Relaxed structures: PbB2ZrO6

In PbB2ZrO6, a fraction x of the O atoms was replaced by S. Every composition used one cell of 10 atoms with 6 of these sites, and the atoms and the lattice relaxed.

PbB2ZrO6 (R-3), relaxed in LDA (CP2K):
{"group": "R-3", "cell": {"a": 5.03, "c": 16.234}, "sites": [["B", "6c", 0, 0, 0.241], ["O", "18f", 0.0361, 0.4271, 0.9084], ["Pb", "3a", 0, 0, 0], ["Zr", "3b", 0, 0, 0.5]]}

PbB2ZrSO5 (P1), relaxed in PBEsol (our DFT code):
10
Lattice="2.946 1.4438 6.0016 -2.1824 1.4683 5.6538 0.4017 -3.1809 5.8977" pbc="T T T"
B 0.173 -0.155 4.167
Pb 2.695 1.421 5.994
S 0.015 1.553 7.098
O -0.513 -1.312 7.522
O 2.401 -0.356 7.767
Zr 0.653 -0.266 8.966
O 0.893 -2.003 9.898
O -1.007 0.38 9.973
O 1.794 0.907 10.237
B 1.086 0.063 13.368

PbB2ZrSO5 (P1), relaxed in LDA (CP2K):
10
Lattice="2.9194 1.4283 5.8557 -2.179 1.4534 5.5239 0.3907 -3.1521 5.7593" pbc="T T T"
B 0.162 -0.168 4.088
Pb 2.687 1.419 5.84
S -0.004 1.542 6.919
O -0.518 -1.296 7.317
O 2.378 -0.332 7.576
Zr 0.636 -0.262 8.753
O 0.868 -1.998 9.653
O -1.017 0.357 9.763
O 1.761 0.884 10.038
B 1.055 0.067 13.034

PbB2ZrS3O3 (P1), relaxed in PBEsol (our DFT code):
10
Lattice="2.8525 1.5386 6.2437 -2.7253 1.5642 6.1778 0.0854 -3.2878 6.2594" pbc="T T T"
B 0.256 -0.028 4.39
Pb -0.003 -2.949 6.296
S -0.493 1.52 7.647
S 1.847 -0.332 7.747
O -1.267 -1.489 8.376
Zr -0.023 -0.354 9.522
O 0.667 -2.008 10.452
O -1.594 0.493 10.473
S 1.345 1.161 11.163
B 0.307 -0.135 14.257

PbB2ZrS3O3 (P1), relaxed in LDA (CP2K):
10
Lattice="2.8179 1.5462 6.097 -2.7083 1.5789 6.0384 0.0827 -3.2514 6.1001" pbc="T T T"
B 0.256 -0.009 4.301
Pb -0.001 -2.937 6.109
S 1.813 -0.306 7.535
S -0.512 1.539 7.459
O -1.265 -1.455 8.179
Zr -0.03 -0.323 9.299
O 0.685 -1.959 10.22
O -1.591 0.521 10.241
S 1.316 1.2 10.907
B 0.277 -0.09 13.91

PbB2ZrS5O (P1), relaxed in PBEsol (our DFT code):
10
Lattice="2.9183 1.3702 6.4861 -2.9265 1.5743 6.4373 0.1726 -3.729 6.6656" pbc="T T T"
B -0.158 -0.162 4.644
S -0.931 -1.959 8.232
S 2.15 -0.71 8.341
S -0.881 1.511 8.407
Zr 0.144 -0.247 9.884
O 1.481 0.895 10.858
S -1.836 0.11 11.48
S 0.574 -2.16 11.575
Pb 0.005 2.789 12.748
B 0.184 -0.653 14.905

PbB2ZrS5O (P1), relaxed in LDA (CP2K):
10
Lattice="2.8972 1.3696 6.3347 -2.9089 1.562 6.2907 0.1607 -3.69 6.5068" pbc="T T T"
B -0.16 -0.161 4.552
S -0.927 -1.934 8.014
S 2.135 -0.676 8.145
S -0.883 1.513 8.202
Zr 0.131 -0.236 9.653
O 1.455 0.903 10.625
S -1.834 0.099 11.23
S 0.566 -2.133 11.319
Pb 0.001 2.773 12.438
B 0.176 -0.627 14.542

PbB2ZrS6 (R-3), relaxed in PBEsol (our DFT code):
{"group": "R-3", "cell": {"a": 6.149, "c": 19.754}, "sites": [["B", "6c", 0, 0, 0.2392], ["Pb", "3a", 0, 0, 0], ["S", "18f", 0.0226, 0.3917, 0.9107], ["Zr", "3b", 0, 0, 0.5]]}

PbB2ZrS6 (R-3), relaxed in LDA (CP2K):
{"group": "R-3", "cell": {"a": 6.11, "c": 19.2}, "sites": [["B", "6c", 0, 0, 0.2401], ["Pb", "3a", 0, 0, 0], ["S", "18f", 0.0219, 0.6299, 0.9119], ["Zr", "3b", 0, 0, 0.5]]}
